Relaxed structures: BaSn2O3

In BaSn2O3, a fraction x of the Ba atoms was replaced by Sr. Every composition used one cell of 12 atoms with 2 of these sites, and the atoms and the lattice relaxed.

BaSn2O3 (Cmcm), unstable to distortion according to a learned potential, relaxed in PBEsol (VASP):
{"group": "Cmcm", "cell": {"a": 6.216, "b": 9.643, "c": 8.106}, "sites": [["Ba", "4c", 0, 0.0006, 0.75], ["O", "4c", 0, 0.2851, 0.25], ["O", "8e", 0.2202, 0.5, 0], ["Sn", "8f", 0, 0.3343, 0.0018]]}

BaSn2O3 (Cmcm), unstable to distortion according to a learned potential, relaxed in r2SCAN (VASP):
{"group": "Cmcm", "cell": {"a": 6.27, "b": 9.738, "c": 8.185}, "sites": [["Ba", "4c", 0, 0.0009, 0.25], ["O", "4c", 0, 0.2925, 0.25], ["O", "8e", 0.2176, 0.5, 0], ["Sn", "8f", 0, 0.3364, 0.0042]]}

BaSn2O3 (Cmcm), unstable to distortion according to a learned potential, relaxed in vdW-DF2 (VASP):
{"group": "Cmcm", "cell": {"a": 6.509, "b": 10.162, "c": 8.288}, "sites": [["Ba", "4c", 0, 0.0071, 0.25], ["O", "4c", 0, 0.2837, 0.25], ["O", "8e", 0.2198, 0.5, 0], ["Sn", "8f", 0, 0.3383, 0.0013]]}

BaSn2O3 (Cmcm), unstable to distortion according to a learned potential, relaxed in SCAN (VASP):
{"group": "Cmcm", "cell": {"a": 6.251, "b": 9.703, "c": 8.172}, "sites": [["Ba", "4c", 0, 0.0008, 0.25], ["O", "4c", 0, 0.2921, 0.25], ["O", "8e", 0.2179, 0.5, 0], ["Sn", "8f", 0, 0.3362, 0.0039]]}

BaSrSn4O6 (Amm2), relaxed in PBEsol (VASP):
{"group": "Amm2", "cell": {"a": 7.906, "b": 6.116, "c": 9.579}, "sites": [["Ba", "2b", 0.5, 0, 0.0025], ["O", "2a", 0, 0, 0.2684], ["O", "2b", 0.5, 0, 0.7098], ["O", "8f", 0.2358, 0.2243, 0.5019], ["Sn", "4c", 0.2426, 0, 0.6688], ["Sn", "4c", 0.2479, 0, 0.3352], ["Sr", "2a", 0, 0, 0.0036]]}

BaSrSn4O6 (Amm2), relaxed in r2SCAN (VASP):
{"group": "Amm2", "cell": {"a": 7.99, "b": 6.153, "c": 9.663}, "sites": [["Ba", "2b", 0.5, 0, 0.0023], ["O", "2a", 0, 0, 0.2733], ["O", "2b", 0.5, 0, 0.6994], ["O", "8f", 0.2342, 0.2222, 0.5024], ["Sn", "4c", 0.2449, 0, 0.3375], ["Sn", "4c", 0.245, 0, 0.6673], ["Sr", "2a", 0, 0, 0.0057]]}

BaSrSn4O6 (Amm2), relaxed in vdW-DF2 (VASP):
{"group": "Amm2", "cell": {"a": 8.095, "b": 6.383, "c": 10.115}, "sites": [["Ba", "2b", 0.5, 0, 0.994], ["O", "2a", 0, 0, 0.2688], ["O", "2b", 0.5, 0, 0.7114], ["O", "8f", 0.2355, 0.2251, 0.5012], ["Sn", "4c", 0.2421, 0, 0.6641], ["Sn", "4c", 0.2476, 0, 0.339], ["Sr", "2a", 0, 0, 0.0145]]}

BaSrSn4O6 (Amm2), relaxed in SCAN (VASP):
{"group": "Amm2", "cell": {"a": 7.971, "b": 6.138, "c": 9.636}, "sites": [["Ba", "2b", 0.5, 0, 0.0007], ["O", "2a", 0, 0, 0.2734], ["O", "2b", 0.5, 0, 0.7001], ["O", "8f", 0.2343, 0.2224, 0.5024], ["Sn", "4c", 0.2444, 0, 0.6673], ["Sn", "4c", 0.2454, 0, 0.3374], ["Sr", "2a", 0, 0, 0.0067]]}

SrSn2O3 (Cmcm), relaxed in PBEsol (VASP):
{"group": "Cmcm", "cell": {"a": 6.047, "b": 9.511, "c": 7.702}, "sites": [["O", "4c", 0, 0.2702, 0.25], ["O", "8e", 0.2277, 0.5, 0], ["Sn", "8f", 0, 0.3315, 0.5076], ["Sr", "4c", 0, 0.0016, 0.25]]}

SrSn2O3 (Cmcm), relaxed in r2SCAN (VASP):
{"group": "Cmcm", "cell": {"a": 6.089, "b": 9.57, "c": 7.769}, "sites": [["O", "4c", 0, 0.2756, 0.25], ["O", "8e", 0.2256, 0.5, 0], ["Sn", "8f", 0, 0.3329, 0.5053], ["Sr", "4c", 0, 0.0026, 0.25]]}

SrSn2O3 (Cmcm), relaxed in vdW-DF2 (VASP):
{"group": "Cmcm", "cell": {"a": 6.298, "b": 10.064, "c": 7.88}, "sites": [["O", "4c", 0, 0.2706, 0.25], ["O", "8e", 0.2296, 0.5, 0], ["Sn", "8f", 0, 0.3362, 0.5074], ["Sr", "4c", 0, 0.0134, 0.25]]}

SrSn2O3 (Cmcm), relaxed in SCAN (VASP):
{"group": "Cmcm", "cell": {"a": 6.072, "b": 9.546, "c": 7.743}, "sites": [["O", "4c", 0, 0.2754, 0.25], ["O", "8e", 0.2258, 0.5, 0], ["Sn", "8f", 0, 0.3329, 0.5061], ["Sr", "4c", 0, 0.0036, 0.25]]}
